Au3CoNi2O6 (C2/m)

Au3CoNi2O6 was derived from AuCoO2 (R-3m) by replacing 66.7% of the Co by Ni in an ordered pattern.

The DFT code relaxed the cell in r2SCAN, with the DFT code's soft PAW datasets, plane waves to 500 eV, Gaussian smearing of 0.1 eV. A copy was also relaxed with the hybrid HSE06, PBEsol and the machine-learned potential SevenNet-l3i5.

Computing times, on virtual CPUs of a shared AMD EPYC server
Method | k-points | One run
r2SCAN | 8×8×6 | 3.6 min on 2 CPUs
PBEsol | 8×8×6 | 3.7 min on 1 CPU
r2SCAN+rVV10 | 8×8×6 | 2.2 min on 2 CPUs
HISS | 8×8×6 | 3.9 min on 16 CPUs
HSE06 | 8×8×6 | 4.2 min on 16 CPUs
SevenNet-l3i5 | n/a | under 1 s on 1 CPU
PBEsol+DMFT (w2dynamics) | 8×8×6 | not given
One run is the wall time to compute the 12-atom cell from scratch, at fixed geometry with those k-points, plus any analysis of its bands, orbitals and charges, which differs between methods. DMFT's k-points and times are for primitive cells, which can have fewer atoms, and one run covers its bands and all the iterations of its loop.

r2SCAN tends to overstate a metal's moments. HSE06 tends to make a metal's bands too wide and its moments too large, so a GGA is often nearer to measurement. The density of states is a broadened average over interpolated bands, and can be 20% or more from the value at the Fermi level itself. Bulk Au3CoNi2O6 was computed with parallel spins. At its relaxed geometry under PBEsol, the lower of two antiparallel starts ends about 15 meV per magnetic atom lower, so the moment, gap and stability given are not the ground state's. That test may not hold for r2SCAN, which finds much larger moments.

Monoclinic, C2/m (No. 12), with a = 5.097 Å, b = 8.796 Å, c = 6.257 Å, β = 105.6°
O 4i (0.123, 0, 0.839), 8j (0.393, 0.162, 0.162)
Ni 4g (0, 0.167, 0)
Co 2b (0, 1/2, 0)
Au 4h (0, 0.337, 1/2), 2c (0, 0, 1/2)

At 0 K, r2SCAN finds no imaginary vibration at the zone centre.

Property | r2SCAN | HSE06 | PBEsol | SevenNet-l3i5
Formation energy (eV/atom) | −0.834 | n/a | −0.657 | n/a
Spin moment per atom (μB) | 0.17 | 0.32 | 0.15 | n/a
Volume per atom (Å³) | 11.26 | n/a | 11.03 | 11.99
Bulk modulus (GPa) | n/a | n/a | n/a | 129
Density of states within 0.4 eV of E_F (states/eV per atom) | 0.43 | 0.26 | 0.47 | n/a

It has no band gap in r2SCAN, and the states at the Fermi level are mainly O p and Ni d. It has none in HISS or HSE06 either. Dynamical mean-field theory (PBEsol+DMFT in w2dynamics; U = 8.1 eV and J = 0.88 eV on Co d; U = 8.9 eV and J = 0.93 eV on Ni d; a static U of 8 eV on O p) describes the paramagnet at 600 K. Such results depend on U and J, and some true Mott insulators stay metals. The paramagnet is a metal whose quasiparticles are damped, so its mass enhancement is rough. It has a mass enhancement of 1.5 and unscreened d moments of up to 1.8 μB.